Relaxed structures: Ga2AlAsSb2

One point defect at a time was put into Ga2AlAsSb2: Ga vacancy (next to 4 Sb); As-on-Ga antisite (next to 4 Sb); Sb-on-As antisite. The perfect cell has 30 atoms. Its lattice was held, and the atoms relaxed.

A neutral Ga vacancy (next to 4 Sb) in Ga2AlAsSb2 (Imm2), 30-atom cell, relaxed in PBE (VASP):
29
Lattice="-8.5793 4.2996 0 -4.2897 -8.5992 0 6.4345 2.1498 9.0543" pbc="T T T"
Ga -8.579 -4.3 0.126
Ga -4.202 -4.301 0.114
Ga -8.641 0.028 0.108
Ga -4.228 -0.028 0.108
Ga -0.088 0.001 0.114
As -4.29 -6.449 1.522
As -4.309 -2.17 1.538
As -8.599 -2.133 1.5
As -4.27 2.133 1.5
As -8.56 2.17 1.538
Al -2.142 -6.532 2.895
Al -6.464 -2.204 2.897
Al -2.145 -2.15 2.881
Al -6.405 2.204 2.897
Al -2.148 2.233 2.895
Sb -2.211 -4.331 4.465
Sb -6.434 0 4.467
Sb -2.079 0.032 4.465
Sb -6.793 -4.286 4.602
Sb 2.503 -0.014 4.602
Ga -4.441 -4.272 6.012
Ga 0.152 -0.027 6.012
Ga -0.03 -4.452 6.068
Ga -4.26 0.153 6.068
Sb 4.279 1.786 7.463
Sb -4.279 2.513 7.463
Sb 0.034 -2.215 7.607
Sb -4.324 -2.085 7.607
Sb 0 2.15 7.607

A neutral As-on-Ga antisite (next to 4 Sb) in Ga2AlAsSb2 (Imm2), 30-atom cell, relaxed in PBE (VASP):
30
Lattice="-8.5793 4.2996 0 -4.2897 -8.5992 0 6.4345 2.1498 9.0543" pbc="T T T"
Ga -8.579 -4.3 0.131
Ga -4.32 -4.297 0.164
Ga -8.567 -0.009 0.151
Ga -4.302 0.009 0.151
Ga 0.03 -0.003 0.164
As -4.29 -6.449 1.529
As -8.57 -2.16 1.52
As -4.283 -2.137 1.522
As -8.586 2.137 1.522
As -4.299 2.16 1.52
Al -2.139 -6.422 2.853
Al -6.427 -2.134 2.855
Al -2.145 -2.15 2.88
Al -6.442 2.134 2.855
Al -2.15 2.123 2.853
Sb -6.341 -4.304 4.375
Sb 2.051 0.004 4.375
Sb -2.137 -4.299 4.464
Sb -6.434 0 4.454
Sb -2.153 0 4.464
Ga -4.274 -4.303 6.05
Ga 0.008 -4.29 6.031
Ga -4.297 -0.009 6.031
Ga -0.016 0.003 6.05
As -4.29 4.3 6.024
Sb -4.29 -2.152 7.608
Sb 0 -2.148 7.608
Sb 0 2.15 7.613
Sb -4.301 2.079 7.68
Sb 4.301 2.22 7.68

A neutral Sb-on-As antisite in Ga2AlAsSb2 (Imm2), 30-atom cell, relaxed in PBE (VASP):
30
Lattice="-8.5793 4.2996 0 -4.2897 -8.5992 0 6.4345 2.1498 9.0543" pbc="T T T"
Ga -4.288 -4.325 0.136
Ga -8.573 -4.182 0.075
Ga -4.296 -0.118 0.075
Ga -8.581 0.025 0.136
Ga 0 0 0.124
As -4.232 -6.465 1.512
As -4.307 -2.195 1.519
As -8.562 -2.105 1.519
Sb -4.29 2.15 1.527
As -8.637 2.165 1.512
Al -2.112 -6.447 2.868
Al -2.178 -2.152 2.868
Al -6.434 -2.15 2.875
Al -2 2.143 2.945
Al -6.579 2.156 2.945
Sb -6.397 -4.289 4.476
Sb -2.145 -4.3 4.455
Sb -6.472 -0.011 4.476
Sb -2.138 -0.024 4.475
Sb 2.138 0.024 4.475
Ga -4.308 0.022 6.017
Ga 0 0 6.042
Ga -4.271 4.278 6.017
Ga -4.266 -4.281 6.059
Ga -0.024 -4.318 6.059
Sb -4.293 -2.114 7.593
Sb 0.019 -2.144 7.597
Sb -4.29 2.15 7.61
Sb -0.019 2.144 7.597
Sb 4.293 2.114 7.593
